Relaxed structures: MgLa2Zn

In MgLa2Zn, every La atom was replaced by Sr, Y or Lu. Each began in the structure of MgLa2Zn, and the atoms and the lattice relaxed within its symmetry.

MgLa2Zn (Fm-3m), relaxed in optB86b-vdW (VASP):
{"group": "Fm-3m", "cell": {"a": 7.64}, "sites": [["La", "8c", 0.25, 0.25, 0.25], ["Mg", "4a", 0, 0, 0], ["Zn", "4b", 0, 0, 0.5]]}

MgLa2Zn (Fm-3m), relaxed in MS0 (VASP):
{"group": "Fm-3m", "cell": {"a": 7.671}, "sites": [["La", "8c", 0.25, 0.25, 0.25], ["Mg", "4a", 0, 0, 0], ["Zn", "4b", 0, 0, 0.5]]}

MgLa2Zn (Fm-3m), relaxed in HISS (our DFT code):
{"group": "Fm-3m", "cell": {"a": 7.763}, "sites": [["La", "8c", 0.25, 0.25, 0.25], ["Mg", "4a", 0, 0, 0], ["Zn", "4b", 0, 0, 0.5]]}

MgLa2Zn (Fm-3m), relaxed in HSE06 (our DFT code):
{"group": "Fm-3m", "cell": {"a": 7.743}, "sites": [["La", "8c", 0.25, 0.25, 0.25], ["Mg", "4a", 0, 0, 0], ["Zn", "4b", 0, 0, 0.5]]}

MgLa2Zn (Fm-3m), relaxed in WC (SIESTA):
{"group": "Fm-3m", "cell": {"a": 7.584}, "sites": [["La", "8c", 0.25, 0.25, 0.25], ["Mg", "4a", 0, 0, 0], ["Zn", "4b", 0, 0, 0.5]]}

MgSr2Zn (Fm-3m), relaxed in optB86b-vdW (VASP):
{"group": "Fm-3m", "cell": {"a": 8.002}, "sites": [["Mg", "4a", 0, 0, 0], ["Sr", "8c", 0.25, 0.25, 0.25], ["Zn", "4b", 0, 0, 0.5]]}

MgSr2Zn (Fm-3m), relaxed in MS0 (VASP):
{"group": "Fm-3m", "cell": {"a": 8.129}, "sites": [["Mg", "4a", 0, 0, 0], ["Sr", "8c", 0.25, 0.25, 0.25], ["Zn", "4b", 0, 0, 0.5]]}

MgSr2Zn (Fm-3m), relaxed in HISS (our DFT code):
{"group": "Fm-3m", "cell": {"a": 8.178}, "sites": [["Mg", "4a", 0, 0, 0], ["Sr", "8c", 0.25, 0.25, 0.25], ["Zn", "4b", 0, 0, 0.5]]}

MgSr2Zn (Fm-3m), relaxed in HSE06 (our DFT code):
{"group": "Fm-3m", "cell": {"a": 8.167}, "sites": [["Mg", "4a", 0, 0, 0], ["Sr", "8c", 0.25, 0.25, 0.25], ["Zn", "4b", 0, 0, 0.5]]}

MgSr2Zn (Fm-3m), relaxed in WC (SIESTA):
{"group": "Fm-3m", "cell": {"a": 7.882}, "sites": [["Mg", "4a", 0, 0, 0], ["Sr", "8c", 0.25, 0.25, 0.25], ["Zn", "4b", 0, 0, 0.5]]}

MgY2Zn (Fm-3m), relaxed in optB86b-vdW (VASP):
{"group": "Fm-3m", "cell": {"a": 7.294}, "sites": [["Mg", "4a", 0, 0, 0], ["Y", "8c", 0.25, 0.25, 0.25], ["Zn", "4b", 0, 0, 0.5]]}

MgY2Zn (Fm-3m), relaxed in r2SCAN (our DFT code):
{"group": "Fm-3m", "cell": {"a": 7.361}, "sites": [["Mg", "4a", 0, 0, 0], ["Y", "8c", 0.25, 0.25, 0.25], ["Zn", "4b", 0, 0, 0.5]]}

MgY2Zn (Fm-3m), relaxed in MS0 (VASP):
{"group": "Fm-3m", "cell": {"a": 7.359}, "sites": [["Mg", "4a", 0, 0, 0], ["Y", "8c", 0.25, 0.25, 0.25], ["Zn", "4b", 0, 0, 0.5]]}

MgY2Zn (Fm-3m), relaxed in HISS (our DFT code):
{"group": "Fm-3m", "cell": {"a": 7.395}, "sites": [["Mg", "4a", 0, 0, 0], ["Y", "8c", 0.25, 0.25, 0.25], ["Zn", "4b", 0, 0, 0.5]]}

MgY2Zn (Fm-3m), relaxed in HSE06 (our DFT code):
{"group": "Fm-3m", "cell": {"a": 7.391}, "sites": [["Mg", "4a", 0, 0, 0], ["Y", "8c", 0.25, 0.25, 0.25], ["Zn", "4b", 0, 0, 0.5]]}

MgY2Zn (Fm-3m), relaxed in WC (SIESTA):
{"group": "Fm-3m", "cell": {"a": 7.233}, "sites": [["Mg", "4a", 0, 0, 0], ["Y", "8c", 0.25, 0.25, 0.25], ["Zn", "4b", 0, 0, 0.5]]}

MgLu2Zn (Fm-3m), relaxed in optB86b-vdW (VASP):
{"group": "Fm-3m", "cell": {"a": 7.12}, "sites": [["Lu", "8c", 0.25, 0.25, 0.25], ["Mg", "4a", 0, 0, 0], ["Zn", "4b", 0, 0, 0.5]]}

MgLu2Zn (Fm-3m), relaxed in r2SCAN (our DFT code):
{"group": "Fm-3m", "cell": {"a": 7.157}, "sites": [["Lu", "8c", 0.25, 0.25, 0.25], ["Mg", "4a", 0, 0, 0], ["Zn", "4b", 0, 0, 0.5]]}

MgLu2Zn (Fm-3m), relaxed in MS0 (VASP):
{"group": "Fm-3m", "cell": {"a": 7.102}, "sites": [["Lu", "8c", 0.25, 0.25, 0.25], ["Mg", "4a", 0, 0, 0], ["Zn", "4b", 0, 0, 0.5]]}

MgLu2Zn (Fm-3m), relaxed in HISS (our DFT code):
{"group": "Fm-3m", "cell": {"a": 7.231}, "sites": [["Lu", "8c", 0.25, 0.25, 0.25], ["Mg", "4a", 0, 0, 0], ["Zn", "4b", 0, 0, 0.5]]}

MgLu2Zn (Fm-3m), relaxed in HSE06 (our DFT code):
{"group": "Fm-3m", "cell": {"a": 7.24}, "sites": [["Lu", "8c", 0.25, 0.25, 0.25], ["Mg", "4a", 0, 0, 0], ["Zn", "4b", 0, 0, 0.5]]}

MgLu2Zn (Fm-3m), relaxed in WC (SIESTA):
{"group": "Fm-3m", "cell": {"a": 7.042}, "sites": [["Lu", "8c", 0.25, 0.25, 0.25], ["Mg", "4a", 0, 0, 0], ["Zn", "4b", 0, 0, 0.5]]}

MgSr2Zn (Fm-3m), held on the lattice of MgLa2Zn, relaxed in PBEsol (our DFT code):
{"group": "Fm-3m", "cell": {"a": 7.581}, "sites": [["Mg", "4a", 0, 0, 0], ["Sr", "8c", 0.25, 0.25, 0.25], ["Zn", "4b", 0, 0, 0.5]]}

MgSr2Zn (Fm-3m), held on the lattice of MgLa2Zn, relaxed in optB86b-vdW (VASP):
{"group": "Fm-3m", "cell": {"a": 7.64}, "sites": [["Mg", "4a", 0, 0, 0], ["Sr", "8c", 0.25, 0.25, 0.25], ["Zn", "4b", 0, 0, 0.5]]}

MgSr2Zn (Fm-3m), held on the lattice of MgLa2Zn, relaxed in r2SCAN (our DFT code):
{"group": "Fm-3m", "cell": {"a": 7.716}, "sites": [["Mg", "4a", 0, 0, 0], ["Sr", "8c", 0.25, 0.25, 0.25], ["Zn", "4b", 0, 0, 0.5]]}

MgSr2Zn (Fm-3m), held on the lattice of MgLa2Zn, relaxed in MS0 (VASP):
{"group": "Fm-3m", "cell": {"a": 7.671}, "sites": [["Mg", "4a", 0, 0, 0], ["Sr", "8c", 0.25, 0.25, 0.25], ["Zn", "4b", 0, 0, 0.5]]}

MgSr2Zn (Fm-3m), held on the lattice of MgLa2Zn, relaxed in HISS (our DFT code):
{"group": "Fm-3m", "cell": {"a": 7.764}, "sites": [["Mg", "4a", 0, 0, 0], ["Sr", "8c", 0.25, 0.25, 0.25], ["Zn", "4b", 0, 0, 0.5]]}

MgSr2Zn (Fm-3m), held on the lattice of MgLa2Zn, relaxed in HSE06 (our DFT code):
{"group": "Fm-3m", "cell": {"a": 7.743}, "sites": [["Mg", "4a", 0, 0, 0], ["Sr", "8c", 0.25, 0.25, 0.25], ["Zn", "4b", 0, 0, 0.5]]}

MgSr2Zn (Fm-3m), held on the lattice of MgLa2Zn, relaxed in WC (SIESTA):
{"group": "Fm-3m", "cell": {"a": 7.584}, "sites": [["Mg", "4a", 0, 0, 0], ["Sr", "8c", 0.25, 0.25, 0.25], ["Zn", "4b", 0, 0, 0.5]]}
